Relaxed structures: Ti5Se4

In Ti5Se4, one Se atom in 12 was replaced by S, Br or I. All runs used one cell of 27 atoms, in which the atoms and the lattice relaxed.

Ti5Se4 (I4/m), relaxed in SG4 (VASP):
{"group": "I4/m", "cell": {"a": 9.591, "c": 3.413}, "sites": [["Se", "8h", 0.0555, 0.7256, 0], ["Ti", "2a", 0, 0, 0], ["Ti", "8h", 0.1297, 0.1942, 0.5]]}

S substituting for Se in Ti5Se4 (I4/m), 1 in 12, relaxed in r2SCAN (our DFT code):
27
Lattice="4.8442 -4.8194 -5.2278 4.839 4.8142 -5.2278 4.839 4.8142 5.2278" pbc="T T T"
Se 7.061 -0.563 -6.97
Ti 9.677 -0.002 -6.97
Se 9.114 2.625 -6.97
Ti 10.937 1.853 -5.254
Ti 7.82 1.224 -5.221
Se 5.415 2.193 -5.216
Se 11.907 4.242 -5.239
Ti 6.098 -2.961 -3.459
Se 7.068 -0.572 -3.474
Se 9.131 2.627 -3.485
Ti 3.606 2.944 -3.488
Ti 12.659 6.038 -3.492
Ti 6.725 3.616 -3.44
Ti 1.872 -1.235 -1.743
Ti 7.816 1.235 -1.743
Ti 10.928 1.859 -1.743
Se 5.402 2.188 -1.743
S 7.311 5.404 -1.743
Ti 8.411 7.685 -1.743
Se 2.632 0.557 0.007
Se 9.131 2.627 0
Ti 3.606 2.944 0.003
Ti 6.725 3.616 -0.045
Se 5.415 2.193 1.731
Se 7.471 5.371 1.736
Ti 4.843 4.812 1.75
Ti 4.843 4.812 5.22

S substituting for Se in Ti5Se4 (I4/m), 1 in 12, relaxed in PBEsol (our DFT code):
27
Lattice="4.8049 -4.7733 -5.1225 4.7983 4.7668 -5.1225 4.7983 4.7668 5.1225" pbc="T T T"
Se 6.982 -0.539 -6.83
Ti 9.596 -0.002 -6.83
Se 9.056 2.621 -6.83
Ti 7.75 1.225 -5.114
Ti 10.85 1.836 -5.145
Se 5.352 2.148 -5.111
Se 11.789 4.215 -5.133
Ti 6.052 -2.931 -3.393
Se 6.991 -0.552 -3.404
Se 9.074 2.622 -3.414
Ti 3.568 2.912 -3.415
Ti 6.673 3.567 -3.373
Ti 12.549 5.992 -3.424
Ti 1.862 -1.235 -1.707
Ti 7.748 1.232 -1.707
Ti 10.848 1.842 -1.707
Se 5.342 2.144 -1.707
S 7.263 5.336 -1.707
Ti 8.338 7.608 -1.707
Se 2.632 0.534 0.007
Se 9.074 2.622 -0.001
Ti 3.568 2.912 0
Ti 6.673 3.567 -0.042
Se 5.352 2.148 1.696
Ti 4.803 4.764 1.715
Se 7.43 5.301 1.701
Ti 4.803 4.764 5.115

S substituting for Se in Ti5Se4 (I4/m), 1 in 12, relaxed in SG4 (VASP):
27
Lattice="4.8034 -4.7709 -5.1046 4.7967 4.7643 -5.1046 4.7967 4.7643 5.1046" pbc="T T T"
Se 6.972 -0.53 -6.806
Ti 9.593 -0.002 -6.806
Se 9.063 2.628 -6.806
Ti 7.746 1.233 -5.096
Ti 10.853 1.836 -5.126
Se 5.342 2.138 -5.093
Se 11.777 4.221 -5.115
Ti 6.056 -2.928 -3.382
Se 6.98 -0.543 -3.393
Se 9.079 2.63 -3.401
Ti 3.56 2.909 -3.403
Ti 6.672 3.556 -3.361
Ti 12.543 5.997 -3.412
Ti 1.863 -1.243 -1.702
Ti 7.744 1.238 -1.702
Ti 10.852 1.843 -1.702
Se 5.332 2.134 -1.702
S 7.267 5.324 -1.702
Ti 8.33 7.604 -1.702
Se 2.64 0.525 0.007
Se 9.079 2.63 -0.002
Ti 3.56 2.909 0
Ti 6.672 3.556 -0.042
Se 5.342 2.138 1.69
Ti 4.801 4.761 1.709
Se 7.436 5.289 1.695
Ti 4.801 4.761 5.097

S substituting for Se in Ti5Se4 (I4/m), 1 in 12, relaxed in HSE06 (our DFT code):
27
Lattice="4.8071 -4.777 -5.1802 4.8092 4.7792 -5.1802 4.8092 4.7792 5.1802" pbc="T T T"
Se 7.004 -0.529 -6.907
Ti 9.607 0.005 -6.907
Se 9.078 2.624 -6.907
Ti 7.765 1.254 -5.175
Ti 10.896 1.855 -5.207
Se 5.354 2.165 -5.167
Se 11.821 4.242 -5.19
Se 9.093 2.627 -3.454
Ti 3.554 2.914 -3.456
Ti 12.574 6.033 -3.458
Ti 6.086 -2.924 -3.426
Se 7.012 -0.538 -3.444
Ti 6.683 3.561 -3.412
Ti 1.862 -1.26 -1.727
Ti 7.762 1.264 -1.727
Ti 10.883 1.86 -1.727
Se 5.346 2.163 -1.727
S 7.265 5.341 -1.727
Ti 8.329 7.62 -1.727
Se 2.623 0.53 0.005
Se 9.093 2.627 0
Ti 3.554 2.914 0.002
Ti 6.683 3.561 -0.041
Se 5.354 2.165 1.713
Ti 4.814 4.778 1.736
Se 7.432 5.31 1.721
Ti 4.814 4.778 5.171

Br substituting for Se in Ti5Se4 (I4/m), 1 in 12, relaxed in r2SCAN (our DFT code):
27
Lattice="4.8309 -4.8545 -5.2282 4.8386 4.8622 -5.2282 4.8386 4.8622 5.2282" pbc="T T T"
Ti 9.667 0.009 -10.454
Se 7.047 -0.56 -6.971
Se 9.121 2.632 -6.971
Ti 7.785 1.258 -5.233
Ti 10.916 1.895 -5.233
Se 5.382 2.224 -5.245
Se 11.868 4.321 -5.222
Ti 6.077 -2.967 -3.48
Se 7.029 -0.541 -3.492
Ti 9.667 0.009 -3.488
Se 9.109 2.64 -3.491
Ti 3.594 2.982 -3.494
Ti 6.699 3.589 -3.525
Ti 12.624 6.121 -3.481
Ti 1.876 -1.243 -1.743
Ti 7.793 1.255 -1.743
Ti 10.913 1.894 -1.743
Se 5.396 2.235 -1.743
Ti 4.852 4.86 -1.743
Br 7.564 5.399 -1.743
Ti 8.423 7.884 -1.743
Se 2.626 0.562 0.007
Se 9.109 2.64 0.005
Ti 3.594 2.982 0.008
Ti 6.699 3.589 0.04
Se 7.465 5.424 1.735
Se 5.382 2.224 1.759

Br substituting for Se in Ti5Se4 (I4/m), 1 in 12, relaxed in PBEsol (our DFT code):
27
Lattice="4.7902 -4.8055 -5.1258 4.7981 4.8133 -5.1258 4.7981 4.8133 5.1258" pbc="T T T"
Se 6.967 -0.54 -6.834
Se 9.057 2.629 -6.834
Ti 7.721 1.25 -5.13
Ti 10.83 1.879 -5.125
Se 5.33 2.182 -5.137
Se 11.751 4.289 -5.122
Ti 6.031 -2.934 -3.418
Se 6.953 -0.525 -3.421
Ti 9.586 0.009 -3.418
Se 9.048 2.636 -3.423
Ti 3.555 2.946 -3.424
Ti 6.646 3.551 -3.443
Ti 12.52 6.063 -3.413
Ti 1.864 -1.24 -1.709
Ti 7.724 1.254 -1.709
Ti 10.828 1.879 -1.709
Se 5.331 2.185 -1.709
Ti 4.807 4.808 -1.709
Br 7.501 5.344 -1.709
Ti 8.352 7.796 -1.709
Ti 9.586 0.009 0.001
Se 2.624 0.541 0.004
Se 9.048 2.636 0.006
Ti 3.555 2.946 0.007
Ti 6.646 3.551 0.025
Se 5.33 2.182 1.719
Se 7.422 5.354 1.704

Br substituting for Se in Ti5Se4 (I4/m), 1 in 12, relaxed in SG4 (VASP):
27
Lattice="4.7877 -4.8038 -5.1095 4.7954 4.8116 -5.1095 4.7954 4.8116 5.1095" pbc="T T T"
Se 6.954 -0.532 -6.813
Se 9.06 2.636 -6.813
Ti 4.785 -4.803 -5.107
Ti 7.715 1.255 -5.114
Ti 10.832 1.88 -5.11
Se 5.32 2.174 -5.12
Se 11.736 4.294 -5.106
Ti 6.036 -2.932 -3.406
Se 6.941 -0.517 -3.41
Ti 9.581 0.009 -3.409
Se 9.051 2.643 -3.413
Ti 3.546 2.943 -3.413
Ti 6.644 3.545 -3.431
Ti 12.511 6.067 -3.402
Ti 1.864 -1.246 -1.703
Ti 7.719 1.259 -1.703
Ti 10.829 1.879 -1.703
Se 5.321 2.176 -1.703
Ti 4.804 4.807 -1.703
Br 7.504 5.333 -1.703
Ti 8.34 7.791 -1.703
Se 2.631 0.533 0.003
Se 9.051 2.643 0.007
Ti 3.546 2.943 0.007
Ti 6.644 3.545 0.024
Se 5.32 2.174 1.714
Se 7.426 5.344 1.7

Br substituting for Se in Ti5Se4 (I4/m), 1 in 12, relaxed in HSE06 (our DFT code):
27
Lattice="4.7956 -4.8228 -5.1813 4.7993 4.8265 -5.1813 4.7993 4.8265 5.1813" pbc="T T T"
Ti 9.593 0.005 -10.359
Se 6.98 -0.535 -6.908
Se 9.071 2.616 -6.908
Ti 7.715 1.277 -5.184
Ti 10.864 1.879 -5.189
Se 5.316 2.201 -5.198
Se 11.763 4.308 -5.174
Se 6.963 -0.518 -3.461
Ti 9.593 0.005 -3.458
Se 9.06 2.626 -3.459
Ti 3.538 2.958 -3.46
Ti 6.652 3.537 -3.49
Ti 12.514 6.103 -3.451
Ti 6.065 -2.947 -3.447
Ti 1.869 -1.265 -1.727
Ti 7.729 1.267 -1.727
Ti 10.857 1.879 -1.727
Se 5.33 2.205 -1.727
Ti 4.813 4.823 -1.727
Br 7.511 5.338 -1.727
Ti 8.321 7.819 -1.727
Se 2.617 0.534 0.006
Se 9.06 2.626 0.005
Ti 3.538 2.958 0.006
Ti 6.652 3.537 0.036
Se 5.316 2.201 1.743
Se 7.417 5.361 1.721

I substituting for Se in Ti5Se4 (I4/m), 1 in 12, relaxed in r2SCAN (our DFT code):
27
Lattice="4.8151 -4.8943 -5.2556 4.8388 4.9181 -5.2556 4.8388 4.9181 5.2556" pbc="T T T"
Ti 9.644 0.027 -10.497
Se 7.024 -0.562 -7.007
Se 9.098 2.649 -7.007
Ti 7.763 1.269 -5.267
Ti 10.895 1.937 -5.253
Se 5.386 2.291 -5.271
Se 11.839 4.388 -5.24
Ti 6.69 3.628 -3.553
Ti 6.056 -2.981 -3.506
Se 7 -0.53 -3.519
Ti 9.644 0.027 -3.518
Se 9.082 2.639 -3.515
Ti 3.581 3.02 -3.512
Ti 12.602 6.187 -3.493
Ti 1.872 -1.236 -1.752
Ti 7.771 1.266 -1.752
Ti 10.889 1.931 -1.752
Se 5.382 2.279 -1.752
Ti 4.857 4.913 -1.752
I 7.743 5.426 -1.752
Ti 8.438 8.043 -1.752
Se 2.611 0.581 -0.006
Se 9.082 2.639 0.012
Ti 3.581 3.02 0.008
Ti 6.69 3.628 0.049
Se 5.386 2.291 1.768
Se 7.45 5.499 1.758

I substituting for Se in Ti5Se4 (I4/m), 1 in 12, relaxed in PBEsol (our DFT code):
27
Lattice="4.7787 -4.8426 -5.1517 4.8009 4.8649 -5.1517 4.8009 4.8649 5.1517" pbc="T T T"
Ti 9.57 0.026 -10.291
Se 6.95 -0.542 -6.869
Se 9.045 2.644 -6.869
Ti 7.703 1.263 -5.165
Se 5.331 2.241 -5.164
Ti 10.817 1.919 -5.143
Se 11.732 4.352 -5.138
Ti 6.642 3.581 -3.479
Ti 6.016 -2.946 -3.443
Se 6.931 -0.513 -3.448
Ti 9.57 0.026 -3.447
Se 9.027 2.635 -3.447
Ti 3.547 2.981 -3.441
Ti 12.504 6.128 -3.421
Ti 1.861 -1.238 -1.717
Ti 7.708 1.265 -1.717
Ti 10.809 1.915 -1.717
Se 5.326 2.229 -1.717
Ti 4.813 4.856 -1.717
I 7.687 5.363 -1.717
Ti 8.372 7.949 -1.717
Se 2.609 0.558 -0.01
Se 9.027 2.635 0.013
Ti 3.547 2.981 0.007
Ti 6.642 3.581 0.045
Se 5.331 2.241 1.729
Se 7.409 5.423 1.727

I substituting for Se in Ti5Se4 (I4/m), 1 in 12, relaxed in SG4 (VASP):
27
Lattice="4.7765 -4.8397 -5.1356 4.7983 4.8616 -5.1356 4.7983 4.8616 5.1356" pbc="T T T"
Ti 9.566 0.026 -10.258
Se 6.937 -0.533 -6.848
Se 9.048 2.651 -6.848
Ti 7.698 1.27 -5.149
Ti 10.821 1.918 -5.129
Se 5.319 2.232 -5.147
Se 11.718 4.357 -5.122
Ti 6.64 3.572 -3.467
Ti 6.023 -2.943 -3.43
Se 6.919 -0.505 -3.437
Ti 9.566 0.026 -3.437
Se 9.032 2.642 -3.437
Ti 3.536 2.978 -3.43
Ti 12.496 6.131 -3.411
Ti 1.86 -1.245 -1.712
Ti 7.704 1.273 -1.712
Ti 10.81 1.914 -1.712
Se 5.315 2.22 -1.712
Ti 4.81 4.853 -1.712
I 7.691 5.35 -1.712
Ti 8.358 7.939 -1.712
Se 2.616 0.549 -0.01
Se 9.032 2.642 0.014
Ti 3.536 2.978 0.006
Ti 6.64 3.572 0.043
Se 5.319 2.232 1.723
Se 7.414 5.41 1.721

I substituting for Se in Ti5Se4 (I4/m), 1 in 12, relaxed in HSE06 (our DFT code):
27
Lattice="4.785 -4.8599 -5.2069 4.8012 4.8763 -5.2069 4.8012 4.8763 5.2069" pbc="T T T"
Ti 9.577 0.019 -10.399
Se 6.963 -0.536 -6.943
Se 9.056 2.632 -6.943
Ti 7.699 1.287 -5.217
Ti 10.848 1.915 -5.203
Se 5.323 2.26 -5.221
Se 11.743 4.367 -5.192
Ti 6.047 -2.961 -3.475
Se 6.942 -0.509 -3.486
Ti 9.577 0.019 -3.486
Se 9.041 2.622 -3.483
Ti 3.524 2.992 -3.476
Ti 6.649 3.567 -3.514
Ti 12.5 6.163 -3.462
Ti 1.866 -1.262 -1.736
Ti 7.711 1.279 -1.736
Ti 10.841 1.913 -1.736
Se 5.318 2.245 -1.736
Ti 4.819 4.87 -1.736
I 7.694 5.359 -1.736
Ti 8.343 7.966 -1.736
Se 2.601 0.549 -0.006
Se 9.041 2.622 0.011
Ti 3.524 2.992 0.004
Ti 6.649 3.567 0.043
Se 5.323 2.26 1.749
Se 7.403 5.426 1.741
